Relaxed structures: PtAs

Films of PtAs with (11-20) faces were cut to different thicknesses. Each has the bulk's composition, and bare surfaces. The in-plane lattice was held at the bulk's, and all atoms relaxed.

The (11-20) surface of PtAs (P63/mmc), 3.9 Å film, relaxed in PBEsol (VASP):
8
Lattice="5.4047 0 0 0 6.7124 0 0 0 14.9386" pbc="T T F"
As 1.351 1.678 6.239
As 4.054 5.034 6.239
Pt 0 0 7.469
Pt 2.702 0 7.469
Pt 0 3.356 7.469
Pt 2.702 3.356 7.469
As 4.054 1.678 8.699
As 1.351 5.034 8.699

The (11-20) surface of PtAs (P63/mmc), 5.8 Å film, relaxed in PBEsol (VASP):
12
Lattice="5.4047 0 0 0 6.7124 0 0 0 16.8773" pbc="T T F"
As 1.351 1.215 6.482
As 4.054 5.497 6.482
Pt 0 3.356 6.784
Pt 2.702 3.356 6.784
Pt 0 0 8.439
Pt 2.702 0 8.439
As 4.054 2.123 8.439
As 1.351 4.589 8.439
Pt 0 3.356 10.094
Pt 2.702 3.356 10.094
As 1.351 1.215 10.396
As 4.054 5.497 10.396

The (11-20) surface of PtAs (P63/mmc), 7.8 Å film, relaxed in PBEsol (VASP):
16
Lattice="5.4047 0 0 0 6.7124 0 0 0 18.8159" pbc="T T F"
As 1.351 1.679 5.945
As 4.054 5.034 5.945
Pt 0 0 7.158
Pt 2.702 0 7.158
Pt 0 3.356 7.159
Pt 2.702 3.356 7.159
As 4.054 1.678 8.419
As 1.351 5.035 8.419
As 1.351 1.679 10.397
As 4.054 5.034 10.397
Pt 0 0 11.656
Pt 2.702 0 11.656
Pt 0 3.356 11.658
Pt 2.702 3.356 11.658
As 4.054 1.678 12.871
As 1.351 5.035 12.871
